Relaxed structures: Ga5Al3As2Sb6

One point defect at a time was put into Ga5Al3As2Sb6: Sb vacancy (site 4 of 6); Sb vacancy (site 6 of 6); Ga-on-Sb antisite (site 6 of 6). The perfect cell has 32 atoms. Its lattice was held, and the atoms relaxed.

Ga5Al3As2Sb6 (Pm), relaxed in GAM (VASP):
{"group": "Pm", "cell": {"a": 7.542, "b": 4.365, "c": 14.373, "beta": 90.04}, "sites": [["Al", "1a", 0.3332, 0, 0.2485], ["Al", "1b", 0.1636, 0.5, 0.9887], ["Al", "1b", 0.8488, 0.5, 0.7446], ["As", "1b", 0.1622, 0.5, 0.812], ["As", "1b", 0.8374, 0.5, 0.5669], ["Ga", "1a", 0.3212, 0, 0.7557], ["Ga", "1a", 0.667, 0, 0.9966], ["Ga", "1a", 0.6785, 0, 0.5091], ["Ga", "1b", 0.1547, 0.5, 0.5038], ["Ga", "1b", 0.8337, 0.5, 0.25], ["Sb", "1a", 0.329, 0, 0.0578], ["Sb", "1a", 0.3299, 0, 0.5672], ["Sb", "1a", 0.6667, 0, 0.3169], ["Sb", "1a", 0.6716, 0, 0.8079], ["Sb", "1b", 0.1677, 0.5, 0.314], ["Sb", "1b", 0.8349, 0.5, 0.0608]]}

A neutral Sb vacancy (site 4 of 6) in Ga5Al3As2Sb6 (Pm), 32-atom cell, relaxed in r2SCAN (our DFT code):
31
Lattice="-7.353 -4.2608 -0.0021 7.353 -4.2608 0.0021 0.0039 -4.2608 14.017" pbc="T T T"
Al 1.063 -6.434 0.11
Al 1.063 -2.087 0.11
Ga 4.504 -4.261 0.629
As 1.291 -6.404 2.591
Sb -2.46 -4.261 2.615
As 1.291 -2.118 2.591
Ga 2.788 -4.261 2.965
Ga -5.021 -4.261 3.456
Al -0.873 -6.116 3.665
Al -0.873 -2.405 3.665
Sb 2.581 -4.261 5.821
Sb 2.456 -8.522 6.092
As -1.124 -6.379 6.094
As 6.23 -6.404 6.096
Ga -2.32 -8.522 6.895
Ga -6.114 -6.47 6.919
Ga 1.239 -6.312 6.921
Ga -2.325 -4.261 6.863
Sb 4.868 -8.522 9.541
Sb 1.175 -10.684 9.602
Sb -2.4 -8.522 9.601
Sb 1.175 -6.359 9.602
Al -4.89 -8.522 10.52
Al 2.392 -8.522 10.497
Ga -1.275 -10.706 10.592
Ga -1.275 -6.338 10.592
Sb -4.954 -8.522 13.192
Sb 2.244 -8.522 13.182
Sb -1.437 -10.83 13.293
Sb -1.437 -6.214 13.293
Ga -2.437 -8.522 13.967

A neutral Sb vacancy (site 4 of 6) in Ga5Al3As2Sb6 (Pm), 32-atom cell, relaxed in PBEsol (our DFT code):
31
Lattice="-7.3374 -4.2477 -0.0014 7.3374 -4.2477 0.0014 0.0026 -4.2477 13.9687" pbc="T T T"
Al 1.082 -6.4 0.096
Al 1.082 -2.096 0.096
Ga 4.565 -4.248 0.814
As 1.277 -6.385 2.578
Sb -2.464 -4.248 2.598
As 1.277 -2.11 2.578
Ga 2.705 -4.248 3.005
Ga -5.016 -4.248 3.429
Al -0.939 -6.197 3.591
Al -0.939 -2.298 3.591
Sb 2.556 -4.248 5.82
Sb 2.448 -8.495 6.064
As -1.137 -6.372 6.051
As 6.2 -6.371 6.052
Ga -2.318 -4.248 6.798
Ga -2.319 -8.495 6.865
Ga -6.123 -6.441 6.887
Ga 1.215 -6.302 6.889
Sb 4.866 -8.495 9.477
Sb 1.168 -10.641 9.569
Sb -2.387 -8.495 9.566
Sb 1.168 -6.35 9.569
Al -4.874 -8.495 10.473
Al 2.416 -8.495 10.483
Ga -1.272 -10.679 10.571
Ga -1.272 -6.311 10.571
Sb -4.923 -8.495 13.133
Sb 2.351 -8.495 13.174
Sb -1.423 -10.824 13.257
Sb -1.423 -6.167 13.257
Ga -2.413 -8.495 13.912

A neutral Sb vacancy (site 4 of 6) in Ga5Al3As2Sb6 (Pm), 32-atom cell, relaxed in GAM (VASP):
31
Lattice="-7.542 -4.3647 -0.0024 7.542 -4.3647 0.0024 0.0046 -4.3647 14.3734" pbc="T T T"
Al 1.066 -6.593 0.124
Al 1.066 -2.136 0.124
Ga 4.619 -4.365 0.412
As 1.289 -6.56 2.644
As 1.289 -2.17 2.644
Sb -2.544 -4.365 2.709
Ga 2.92 -4.365 3.058
Ga -5.214 -4.365 3.569
Al -0.809 -6.089 3.824
Al -0.809 -2.64 3.824
Sb 2.635 -4.365 6.003
Sb 2.507 -8.729 6.27
As 6.417 -6.588 6.254
As -1.125 -6.506 6.252
Ga -2.38 -8.729 7.012
Ga -2.4 -4.365 7.045
Ga -6.249 -6.628 7.125
Ga 1.293 -6.466 7.128
Sb -2.494 -8.729 9.825
Sb 4.976 -8.729 9.812
Sb 1.233 -10.947 9.875
Sb 1.233 -6.512 9.875
Ga -1.305 -10.947 10.824
Al -5.016 -8.729 10.809
Al 2.449 -8.729 10.764
Ga -1.305 -6.512 10.824
Sb -5.118 -8.729 13.547
Sb 2.223 -8.729 13.499
Sb -1.446 -11.048 13.594
Sb -1.446 -6.411 13.594
Ga -2.525 -8.729 14.342

A neutral Sb vacancy (site 6 of 6) in Ga5Al3As2Sb6 (Pm), 32-atom cell, relaxed in r2SCAN (our DFT code):
31
Lattice="-7.353 -4.2608 -0.0021 7.353 -4.2608 0.0021 0.0039 -4.2608 14.017" pbc="T T T"
Ga 4.946 -4.261 0.016
Ga -2.388 -4.261 0.063
Al 1.189 -6.361 0.178
Al 1.189 -2.16 0.178
As 1.226 -6.378 2.677
Sb -2.432 -4.261 2.7
Sb 4.957 -4.261 2.693
As 1.226 -2.144 2.677
Ga -4.991 -4.261 3.428
Ga 2.388 -4.261 3.455
Al -1.09 -6.373 3.6
Al -1.09 -2.149 3.6
Sb 2.469 -8.522 6.071
As 6.217 -6.455 6.12
As -1.136 -6.328 6.118
Sb 2.427 -4.261 6.131
Ga -2.275 -8.522 6.331
Ga -6.161 -6.356 7.013
Ga 1.192 -6.426 7.015
Ga -2.373 -4.261 7.006
Sb 1.168 -10.567 9.645
Sb 1.168 -6.476 9.645
Sb -2.264 -4.261 9.656
Ga -1.439 -10.23 10.393
Ga -1.439 -6.813 10.393
Al 2.594 -8.522 10.523
Al -5.267 -8.522 10.68
Sb -1.212 -10.638 13.087
Sb -1.212 -6.405 13.087
Sb 2.465 -8.522 13.215
Sb -4.914 -8.522 13.291

A neutral Sb vacancy (site 6 of 6) in Ga5Al3As2Sb6 (Pm), 32-atom cell, relaxed in PBEsol (our DFT code):
31
Lattice="-7.3374 -4.2477 -0.0014 7.3374 -4.2477 0.0014 0.0026 -4.2477 13.9687" pbc="T T T"
Ga 4.967 -4.248 0.014
Ga -2.341 -4.248 0.076
Al 1.168 -6.345 0.166
Al 1.168 -2.151 0.166
As 1.224 -6.359 2.667
Sb -2.421 -4.248 2.703
Sb 4.946 -4.248 2.679
As 1.224 -2.136 2.667
Ga -4.979 -4.248 3.425
Ga 2.385 -4.248 3.448
Al -1.083 -6.359 3.615
Al -1.083 -2.136 3.615
Sb 2.481 -8.495 6.064
As 6.217 -6.44 6.127
As -1.12 -6.303 6.126
Sb 2.435 -4.248 6.119
Ga -2.253 -8.495 6.36
Ga 1.208 -6.411 7.033
Ga -6.129 -6.332 7.031
Ga -2.365 -4.248 7.05
Sb 1.117 -10.501 9.655
Sb 1.117 -6.489 9.655
Sb -2.142 -4.248 9.69
Ga -1.571 -10.022 10.23
Ga -1.571 -6.969 10.23
Al 2.655 -8.495 10.449
Al -5.295 -8.495 10.631
Sb -1.214 -10.599 12.954
Sb -1.214 -6.391 12.954
Sb 2.474 -8.495 13.149
Sb -4.875 -8.495 13.248

A neutral Sb vacancy (site 6 of 6) in Ga5Al3As2Sb6 (Pm), 32-atom cell, relaxed in GAM (VASP):
31
Lattice="-7.542 -4.3647 -0.0024 7.542 -4.3647 0.0024 0.0046 -4.3647 14.3734" pbc="T T T"
Ga 5.054 -4.365 0.049
Ga -2.463 -4.365 0.06
Al 1.204 -6.516 0.175
Al 1.204 -2.214 0.175
As 1.243 -6.534 2.72
As 1.243 -2.195 2.72
Sb -2.473 -4.365 2.772
Sb 5.093 -4.365 2.79
Ga -5.114 -4.365 3.503
Ga 2.441 -4.365 3.538
Al -1.111 -6.529 3.668
Al -1.111 -2.201 3.668
Sb 2.532 -8.729 6.217
As 6.4 -6.614 6.241
As -1.143 -6.481 6.238
Sb 2.509 -4.365 6.282
Ga -2.314 -8.729 6.489
Ga 1.246 -6.578 7.193
Ga -6.296 -6.516 7.19
Ga -2.441 -4.365 7.163
Sb 1.233 -10.834 9.902
Sb 5.157 -8.729 9.893
Sb 1.233 -6.625 9.902
Ga -1.448 -10.546 10.671
Ga -1.448 -6.912 10.671
Al 2.639 -8.729 10.816
Al -5.445 -8.729 10.982
Sb -1.243 -10.907 13.455
Sb -1.243 -6.552 13.455
Sb -5.078 -8.729 13.635
Sb 2.504 -8.729 13.561

A neutral Sb vacancy (site 6 of 6) in Ga5Al3As2Sb6 (Pm), 32-atom cell, relaxed in HSE06 (our DFT code):
31
Lattice="-7.3637 -4.2661 -0.0025 7.3637 -4.2661 0.0025 0.0048 -4.2661 14.0111" pbc="T T T"
Ga -2.382 -4.266 0.057
Al 1.188 -6.369 0.167
Al 1.188 -2.163 0.167
As 1.225 -6.388 2.673
Sb -2.429 -4.266 2.7
Sb 4.963 -4.266 2.685
As 1.225 -2.145 2.673
Ga -4.994 -4.266 3.418
Ga 2.392 -4.266 3.441
Al -1.095 -6.385 3.595
Al -1.095 -2.147 3.595
Sb 2.477 -8.532 6.068
As 6.232 -6.46 6.12
As -1.131 -6.338 6.118
Sb 2.437 -4.266 6.121
Ga -2.275 -8.532 6.367
Ga -6.158 -6.362 7.024
Ga 1.205 -6.436 7.026
Ga -2.384 -4.266 7.023
Sb 1.165 -10.57 9.656
Sb 1.165 -6.495 9.656
Sb -2.243 -4.266 9.671
Ga -1.467 -10.197 10.364
Ga -1.467 -6.868 10.364
Al 2.616 -8.532 10.518
Al -5.323 -8.532 10.692
Sb -1.206 -10.65 13.07
Sb -1.206 -6.415 13.07
Sb 2.473 -8.532 13.21
Sb -4.917 -8.532 13.293
Ga 4.965 -8.532 14.011

A neutral Ga-on-Sb antisite (site 6 of 6) in Ga5Al3As2Sb6 (Pm), 32-atom cell, relaxed in r2SCAN (our DFT code):
32
Lattice="-7.353 -4.2608 -0.0021 7.353 -4.2608 0.0021 0.0039 -4.2608 14.017" pbc="T T T"
Ga -2.441 -4.261 0.054
Ga 4.894 -4.261 0.057
Al 1.213 -6.386 0.182
Al 1.213 -2.135 0.182
As 1.214 -6.388 2.663
Sb -2.435 -4.261 2.681
Sb 4.918 -4.261 2.688
As 1.214 -2.134 2.663
Ga -4.992 -4.261 3.44
Ga 2.362 -4.261 3.457
Al -1.105 -6.387 3.6
Al -1.105 -2.135 3.6
Sb 2.432 -8.522 6.081
As -1.206 -6.397 6.085
As 6.147 -6.386 6.087
Sb 2.479 -4.261 6.086
Ga -6.228 -6.411 6.929
Ga 1.125 -6.371 6.931
Ga -2.338 -4.261 6.868
Ga -2.318 -8.522 7.042
Ga -2.43 -8.522 9.484
Sb 1.191 -10.669 9.586
Sb 4.941 -8.522 9.558
Sb 1.191 -6.374 9.586
Ga -1.306 -10.539 10.501
Al -4.802 -8.522 10.524
Al 2.448 -8.522 10.486
Ga -1.306 -6.504 10.501
Sb -1.213 -10.663 13.135
Sb -1.213 -6.38 13.135
Sb -4.918 -8.522 13.193
Sb 2.434 -8.522 13.179

A neutral Ga-on-Sb antisite (site 6 of 6) in Ga5Al3As2Sb6 (Pm), 32-atom cell, relaxed in PBEsol (our DFT code):
32
Lattice="-7.3374 -4.2477 -0.0014 7.3374 -4.2477 0.0014 0.0026 -4.2477 13.9687" pbc="T T T"
Ga -2.435 -4.248 0.055
Ga 4.881 -4.248 0.058
Al 1.211 -6.365 0.179
Al 1.211 -2.13 0.179
As 1.218 -6.367 2.657
Sb -2.435 -4.248 2.675
Sb 4.904 -4.248 2.682
As 1.218 -2.128 2.657
Ga -4.984 -4.248 3.431
Ga 2.355 -4.248 3.448
Al -1.1 -6.366 3.585
Al -1.1 -2.129 3.585
Sb 2.426 -8.495 6.068
As -1.207 -6.378 6.068
As 6.131 -6.365 6.069
Sb 2.478 -4.248 6.072
Ga -2.335 -4.248 6.845
Ga -6.217 -6.392 6.911
Ga 1.121 -6.351 6.912
Ga -2.309 -8.495 7.009
Ga -2.422 -8.495 9.443
Sb 4.937 -8.495 9.525
Sb 1.178 -10.644 9.558
Sb 1.178 -6.346 9.558
Al 2.442 -8.495 10.437
Ga -1.314 -10.497 10.463
Al -4.776 -8.495 10.483
Ga -1.314 -6.493 10.463
Sb -1.212 -10.632 13.088
Sb -4.908 -8.495 13.144
Sb 2.429 -8.495 13.124
Sb -1.212 -6.359 13.088

A neutral Ga-on-Sb antisite (site 6 of 6) in Ga5Al3As2Sb6 (Pm), 32-atom cell, relaxed in GAM (VASP):
32
Lattice="-7.542 -4.3647 -0.0024 7.542 -4.3647 0.0024 0.0046 -4.3647 14.3734" pbc="T T T"
Ga -2.514 -4.365 0.057
Ga 5.02 -4.365 0.071
Al 1.234 -6.536 0.175
Al 1.234 -2.194 0.175
As 1.234 -6.542 2.701
As 1.234 -2.188 2.701
Sb -2.476 -4.365 2.756
Sb 5.065 -4.365 2.774
Ga -5.114 -4.365 3.518
Ga 2.426 -4.365 3.544
Al -1.124 -6.541 3.674
Al -1.124 -2.189 3.674
Sb 2.495 -8.729 6.224
As -1.223 -6.551 6.211
As 6.319 -6.543 6.213
Sb 2.537 -4.365 6.234
Ga -2.4 -4.365 7.03
Ga -6.377 -6.566 7.098
Ga 1.165 -6.528 7.1
Ga -2.382 -8.729 7.204
Sb 1.257 -10.917 9.84
Ga -2.564 -8.729 9.751
Sb 5.039 -8.729 9.805
Sb 1.257 -6.542 9.84
Ga -1.306 -10.83 10.781
Al -4.995 -8.729 10.832
Al 2.515 -8.729 10.775
Ga -1.306 -6.629 10.781
Sb -1.236 -10.922 13.49
Sb -5.073 -8.729 13.545
Sb 2.488 -8.729 13.525
Sb -1.236 -6.537 13.49

A neutral Ga-on-Sb antisite (site 6 of 6) in Ga5Al3As2Sb6 (Pm), 32-atom cell, relaxed in HSE06 (our DFT code):
32
Lattice="-7.3637 -4.2661 -0.0025 7.3637 -4.2661 0.0025 0.0048 -4.2661 14.0111" pbc="T T T"
Ga -2.445 -4.266 0.048
Ga 4.902 -4.266 0.066
Al 1.216 -6.387 0.178
Al 1.216 -2.145 0.178
As 1.216 -6.393 2.661
Sb -2.439 -4.266 2.681
Sb 4.928 -4.266 2.698
As 1.216 -2.139 2.661
Ga -5.002 -4.266 3.428
Ga 2.367 -4.266 3.451
Al -1.111 -6.392 3.585
Al -1.111 -2.141 3.585
Sb 2.437 -8.532 6.075
As -1.201 -6.4 6.075
As 6.163 -6.398 6.077
Sb 2.487 -4.266 6.088
Ga -2.342 -4.266 6.848
Ga -6.227 -6.418 6.917
Ga 1.136 -6.38 6.92
Ga -2.307 -8.532 7
Ga -2.387 -8.532 9.456
Sb 4.921 -8.532 9.542
Sb 1.195 -10.675 9.58
Sb 1.195 -6.39 9.58
Ga -1.311 -10.6 10.523
Al 2.441 -8.532 10.495
Ga -1.311 -6.464 10.523
Al -4.848 -8.532 10.551
Sb -1.215 -10.679 13.151
Sb -4.934 -8.532 13.205
Sb 2.441 -8.532 13.18
Sb -1.215 -6.385 13.151
